Relaxed structures: BaTiO3

A uniaxial stress strained BaTiO3 along [111]. Positive strain is tensile. The atoms and the rest of the lattice relaxed, so that the only stress is the imposed one.

BaTiO3 (Pm-3m), -1% uniaxial strain along [111], relaxed in PBE (VASP):
{"group": "R-3m", "cell": {"a": 5.715, "c": 6.916}, "sites": [["Ba", "3a", 0, 0, 0], ["O", "9e", 0, 0.5, 0], ["Ti", "3b", 0, 0, 0.5]]}

BaTiO3 (Pm-3m), +1% uniaxial strain along [111], relaxed in PBE (VASP):
{"group": "R-3m", "cell": {"a": 5.692, "c": 7.055}, "sites": [["Ba", "3a", 0, 0, 0], ["O", "9e", 0, 0.5, 0], ["Ti", "3b", 0, 0, 0.5]]}

BaTiO3 (Pm-3m), +2% uniaxial strain along [111], relaxed in PBE (VASP):
{"group": "R-3m", "cell": {"a": 5.682, "c": 7.125}, "sites": [["Ba", "3a", 0, 0, 0], ["O", "9e", 0, 0.5, 0], ["Ti", "3b", 0, 0, 0.5]]}

BaTiO3 (Pm-3m), +2% uniaxial strain along [111], other dimensions held, relaxed in PBE (VASP):
{"group": "R-3m", "cell": {"a": 5.704, "c": 7.125}, "sites": [["Ba", "3a", 0, 0, 0], ["O", "9e", 0, 0.5, 0], ["Ti", "3b", 0, 0, 0.5]]}
